Ag4Au5Zn (P2/m)

This crystal was built from Ag9Cu (P2/m) by replacing 55.6% of the Ag by Au in an ordered pattern, then replacing Cu by Zn.

How was it computed?
The DFT code relaxed the cell in r2SCAN, with the DFT code's soft PAW datasets, plane waves to 500 eV, Gaussian smearing of 0.1 eV. A copy was also relaxed with PBEsol, the machine-learned potential PET-OMat-S and the hybrid HSEsol.

Computing times, on virtual CPUs of a shared AMD EPYC server
Method | k-points | One run
r2SCAN | 5×12×4 | 1.8 min on 1 CPU
PBEsol | 5×12×4 | 73 s on 1 CPU
r2SCAN+rVV10 | 5×12×4 | 74 s on 1 CPU
HSEsol | 5×11×4 | 65 s on 8 CPUs
HSE06 | 5×11×4 | 77 s on 8 CPUs
PET-OMat-S | n/a | under 1 s on 1 CPU
One run is the wall time to compute the 10-atom cell from scratch, at fixed geometry with those k-points, plus any analysis of its bands, orbitals and charges, which differs between methods.

HSEsol tends to make a metal's bands too wide and its moments too large, so a GGA is often nearer to measurement. HSEsol is HSE06's screened hybrid on PBEsol in place of PBE. The density of states is a broadened average over interpolated bands, and can be 20% or more from the value at the Fermi level itself.

Where are the atoms?
data_Ag4Au5Zn
_symmetry_space_group_name_H-M 'P2/m'
_symmetry_Int_Tables_number 10
_cell_length_a 7.148
_cell_length_b 2.898
_cell_length_c 8.46
_cell_angle_alpha 90
_cell_angle_beta 103.04
_cell_angle_gamma 90
loop_
_atom_site_label
_atom_site_fract_x
_atom_site_fract_y
_atom_site_fract_z
Zn1 0 0 0
Au1 0.5 0.5 0.5
Ag1 0.1912 0 0.5966
Ag2 0.4235 0 0.1977
Au2 0.1124 0.5 0.2873
Au3 0.7252 0.5 0.0945

What does the calculation predict?
Formation energy (eV/atom): r2SCAN gives −0.105, PBEsol gives −0.094, PET-OMat-S gives −0.106
Volume per atom (Å³): r2SCAN gives 17.07, PBEsol gives 16.51, PET-OMat-S gives 17.54, HSEsol gives 16.56
Bulk modulus (GPa): r2SCAN gives 125, PBEsol gives 146, PET-OMat-S gives 108
Density of states at E_F (states/eV per atom): r2SCAN gives 0.26, PBEsol gives 0.28, HSEsol gives 0.24
Shear modulus (GPa): r2SCAN gives 23, PET-OMat-S gives 18
Debye temperature from elasticity (K): r2SCAN gives 164, PET-OMat-S gives 147
Highest phonon at Γ (cm⁻¹): PBEsol gives 169, PET-OMat-S gives 166

It has no band gap in r2SCAN. It has none in HSEsol or HSE06 either.

What is known of its stability?
At 0 K, PBEsol finds no imaginary vibration at the zone centre.